Relaxed structures: MoNiSi

Films of MoNiSi with (110) faces were cut to different thicknesses. Each has the bulk's composition, and bare surfaces. Indices refer to the conventional cell of the ordered crystal (F-43m). The in-plane lattice was held at the bulk's, and all atoms relaxed.

The (110) surface of MoNiSi (F-43m), 4.0 Å film, spin-polarized, relaxed in PBE (Quantum ESPRESSO):
6
Lattice="5.6009 0 0 0 3.9605 0 0 0 14.9813" pbc="T T F"
Ni 2.736 1.98 6.421
Si 4.312 0 6.495
Mo 1.353 0 6.719
Mo 4.153 1.98 8.262
Si 1.512 1.98 8.486
Ni 5.537 0 8.561

The (110) surface of MoNiSi (F-43m), 5.9 Å film, spin-polarized, relaxed in PBE (Quantum ESPRESSO):
9
Lattice="5.6009 0 0 0 3.9605 0 0 0 16.9626" pbc="T T F"
Ni 3.377 1.98 5.878
Si 4.351 0 6.39
Mo 1.85 0 7.256
Ni 5.116 0 8.481
Si 0.559 1.98 8.481
Mo 3.174 1.98 8.481
Mo 1.85 0 9.707
Si 4.351 0 10.573
Ni 3.377 1.98 11.085

The (110) surface of MoNiSi (F-43m), 7.9 Å film, spin-polarized, relaxed in PBE (Quantum ESPRESSO):
12
Lattice="5.6009 0 0 0 3.9605 0 0 0 18.9439" pbc="T T F"
Si 4.282 0 6.494
Mo 1.322 0 6.578
Ni 2.789 1.98 6.561
Si 1.378 1.98 8.414
Mo 4.241 1.98 8.408
Ni 5.591 0 8.64
Ni 2.791 1.98 10.304
Mo 1.441 0 10.536
Si 4.179 0 10.53
Ni 5.589 0 12.383
Mo 4.123 1.98 12.366
Si 1.481 1.98 12.45

The (110) surface of MoNiSi (F-43m), 9.9 Å film, spin-polarized, relaxed in PBE (Quantum ESPRESSO):
15
Lattice="5.6009 0 0 0 3.9605 0 0 0 20.9252" pbc="T T F"
Mo 1.332 0 6.549
Si 4.263 0 6.473
Ni 2.761 1.98 6.585
Mo 4.234 1.98 8.435
Ni 5.584 0 8.548
Si 1.399 1.98 8.469
Mo 1.43 0 10.463
Si 4.188 0 10.463
Ni 2.843 1.98 10.463
Ni 5.584 0 12.377
Si 1.399 1.98 12.456
Mo 4.234 1.98 12.491
Ni 2.761 1.98 14.34
Mo 1.332 0 14.376
Si 4.263 0 14.452
